Relaxed structures: GaAlPSb

In GaAlPSb, every Sb atom was replaced by N or Bi. Each began in the structure of GaAlPSb, and the atoms and the lattice relaxed within its symmetry.

GaAlPSb (P3m1), relaxed in r2SCAN (our DFT code):
{"group": "P3m1", "cell": {"a": 4.086, "c": 6.766}, "sites": [["Al", "1a", 0, 0, 0.4769], ["Ga", "1c", "2/3", "1/3", 0.0246], ["P", "1c", "2/3", "1/3", 0.376], ["Sb", "1a", 0, 0, 0.8724]]}

GaAlPSb (P3m1), relaxed in vdW-DF3-opt2 (Quantum ESPRESSO):
{"group": "P3m1", "cell": {"a": 4.091, "c": 6.784}, "sites": [["Al", "1a", 0, 0, 0.4769], ["Ga", "1c", "2/3", "1/3", 0.0247], ["P", "1c", "2/3", "1/3", 0.3766], ["Sb", "1a", 0, 0, 0.8716]]}

GaAlPN (P3m1), relaxed in vdW-DF3-opt2 (Quantum ESPRESSO):
{"group": "P3m1", "cell": {"a": 3.525, "c": 5.838}, "sites": [["Al", "1a", 0, 0, 0.5437], ["Ga", "1c", "2/3", "1/3", 0.9679], ["N", "1a", 0, 0, 0.8679], ["P", "1c", "2/3", "1/3", 0.3703]]}

GaAlPBi (P3m1), relaxed in PBEsol (our DFT code):
{"group": "P3m1", "cell": {"a": 4.134, "c": 6.874}, "sites": [["Al", "1a", 0, 0, 0.4694], ["Bi", "1a", 0, 0, 0.8695], ["Ga", "1c", "2/3", "1/3", 0.033], ["P", "1c", "2/3", "1/3", 0.378]]}

GaAlPBi (P3m1), relaxed in vdW-DF3-opt2 (Quantum ESPRESSO):
{"group": "P3m1", "cell": {"a": 4.152, "c": 6.931}, "sites": [["Al", "1a", 0, 0, 0.4702], ["Bi", "1a", 0, 0, 0.869], ["Ga", "1c", "2/3", "1/3", 0.0328], ["P", "1c", "2/3", "1/3", 0.3778]]}

GaAlPBi (P3m1), held on the lattice of GaAlPSb, relaxed in r2SCAN (our DFT code):
{"group": "P3m1", "cell": {"a": 4.086, "c": 6.766}, "sites": [["Al", "1a", 0, 0, 0.4701], ["Bi", "1a", 0, 0, 0.8689], ["Ga", "1c", "2/3", "1/3", 0.0321], ["P", "1c", "2/3", "1/3", 0.3786]]}

GaAlPBi (P3m1), held on the lattice of GaAlPSb, relaxed in PBEsol (our DFT code):
{"group": "P3m1", "cell": {"a": 4.075, "c": 6.739}, "sites": [["Al", "1a", 0, 0, 0.4676], ["Bi", "1a", 0, 0, 0.8679], ["Ga", "1c", "2/3", "1/3", 0.0339], ["P", "1c", "2/3", "1/3", 0.3804]]}

GaAlPBi (P3m1), held on the lattice of GaAlPSb, relaxed in vdW-DF3-opt2 (Quantum ESPRESSO):
{"group": "P3m1", "cell": {"a": 4.091, "c": 6.784}, "sites": [["Al", "1a", 0, 0, 0.4687], ["Bi", "1a", 0, 0, 0.8675], ["Ga", "1c", "2/3", "1/3", 0.0335], ["P", "1c", "2/3", "1/3", 0.3801]]}
